Relaxed structures: Ti2Sn3Se10

Sheets with different numbers of layers were taken from layered Ti2Sn3Se10, stacked as in the bulk. Each sheet stands free in vacuum, and its atoms and in-plane lattice relaxed.

Ti2Sn3Se10 (C2/m), relaxed in rVV10 (our DFT code):
{"group": "C2/m", "cell": {"a": 23.468, "b": 3.783, "c": 9.062, "beta": 108.52}, "sites": [["Se", "4i", 0.0198, 0.5, 0.2082], ["Se", "4i", 0.0913, 0, 0.5836], ["Se", "4i", 0.1084, 0, 0.0217], ["Se", "4i", 0.1814, 0.5, 0.3924], ["Se", "4i", 0.2119, 0.5, 0.8037], ["Sn", "2d", 0, 0.5, 0.5], ["Sn", "4i", 0.1985, 0.5, 0.1003], ["Ti", "4i", 0.1, 0, 0.3066]]}

Ti2Sn3Se10 (C2/m), relaxed in r2SCAN+D3(BJ) (VASP):
{"group": "C2/m", "cell": {"a": 22.944, "b": 3.72, "c": 9.017, "beta": 105.67}, "sites": [["Se", "4i", 0.0196, 0.5, 0.2137], ["Se", "4i", 0.0869, 0, 0.5787], ["Se", "4i", 0.1117, 0, 0.0219], ["Se", "4i", 0.1799, 0.5, 0.3866], ["Se", "4i", 0.2145, 0.5, 0.811], ["Sn", "2d", 0, 0.5, 0.5], ["Sn", "4i", 0.1986, 0.5, 0.1013], ["Ti", "4i", 0.0994, 0, 0.3006]]}

A sheet of Ti2Sn3Se10 (C2/m), 1 layer, relaxed in rVV10 (our DFT code):
15
Lattice="16.8807 0.0044 0 -0.4113 3.6968 0 0 0 16.2401" pbc="T T F"
Se 8.998 0.997 6.536
Se 5.296 2.456 6.463
Se 11.874 3.187 6.503
Se 2.03 0.223 6.589
Se 15.671 1.737 6.598
Sn 6.684 0.739 8.06
Sn 13.324 1.477 8.12
Ti 9.826 2.964 8.075
Sn 3.082 2.21 8.18
Ti 16.41 3.686 8.165
Se 10.976 1.217 9.642
Se 0.769 1.952 9.704
Se 7.737 2.726 9.651
Se 14.362 3.464 9.737
Se 4.471 0.493 9.778

A sheet of Ti2Sn3Se10 (C2/m), 1 layer, relaxed in r2SCAN+D3(BJ) (VASP):
15
Lattice="16.4149 -0.0456 0 -0.4109 3.6923 0 0 0 16.2401" pbc="T T F"
Se 2.064 0.205 6.541
Se 5.216 2.447 6.537
Se 8.756 0.965 6.641
Se 15.184 1.695 6.554
Se 11.577 3.165 6.601
Ti 16.367 0.113 8.054
Sn 6.501 0.734 8.138
Sn 12.952 1.435 8.12
Sn 2.987 2.182 8.102
Ti 9.536 2.757 8.186
Se 0.732 1.951 9.599
Se 13.915 3.398 9.639
Se 4.272 0.469 9.703
Se 10.719 1.175 9.686
Se 7.424 2.711 9.699

A sheet of Ti2Sn3Se10 (C2/m), 2 layers, relaxed in rVV10 (our DFT code):
30
Lattice="16.9102 0.0041 0 -0.4121 3.7059 0 0 0 22.186" pbc="T T F"
Se 5.313 2.46 6.274
Se 11.782 3.179 6.432
Se 1.964 0.212 6.48
Se 9.076 1.003 6.515
Se 15.75 1.746 6.51
Sn 6.729 0.742 7.862
Sn 13.403 1.483 7.874
Sn 3.116 2.215 7.975
Ti 9.841 2.963 8.208
Ti 16.444 3.696 8.202
Se 4.486 0.492 9.588
Se 11.048 1.222 9.628
Se 0.801 1.96 9.629
Se 7.666 2.722 9.557
Se 14.325 3.461 9.603
Se 2.268 0.243 12.557
Se 8.931 0.985 12.558
Se 15.493 1.715 12.598
Se 5.242 2.451 12.583
Se 11.901 3.191 12.629
Ti 3.123 2.217 13.984
Ti 9.726 2.949 13.978
Sn 16.451 3.697 14.211
Sn 6.576 0.723 14.312
Sn 13.25 1.465 14.324
Se 4.229 0.461 15.676
Se 10.903 1.204 15.671
Se 1.105 1.991 15.706
Se 7.785 2.733 15.754
Se 14.254 3.452 15.912

A sheet of Ti2Sn3Se10 (C2/m), 2 layers, relaxed in r2SCAN+D3(BJ) (VASP):
30
Lattice="16.4556 -0.0353 0 -0.4096 3.6826 0 0 0 22.186" pbc="T T F"
Se 5.239 2.44 6.375
Se 2.044 0.218 6.456
Se 8.82 0.975 6.53
Se 15.283 1.69 6.509
Se 11.615 3.15 6.48
Sn 6.552 0.724 7.957
Sn 13.027 1.441 7.967
Sn 3.027 2.192 7.965
Ti 16.43 -0.021 8.069
Ti 9.56 2.899 8.108
Se 0.785 1.945 9.532
Se 4.329 0.475 9.555
Se 10.765 1.188 9.556
Se 7.449 2.688 9.561
Se 13.933 3.404 9.561
Se 8.672 0.957 12.63
Se 15.108 1.671 12.631
Se 5.094 2.424 12.625
Se 11.578 3.14 12.625
Se 2.196 0.236 12.654
Ti 3.007 2.167 14.117
Ti 9.468 2.929 14.078
Sn 6.41 0.705 14.219
Sn 12.884 1.422 14.229
Sn 16 3.636 14.221
Se 4.154 0.455 15.677
Se 10.617 1.171 15.656
Se 0.937 1.963 15.73
Se 7.412 2.678 15.705
Se 13.788 3.388 15.811
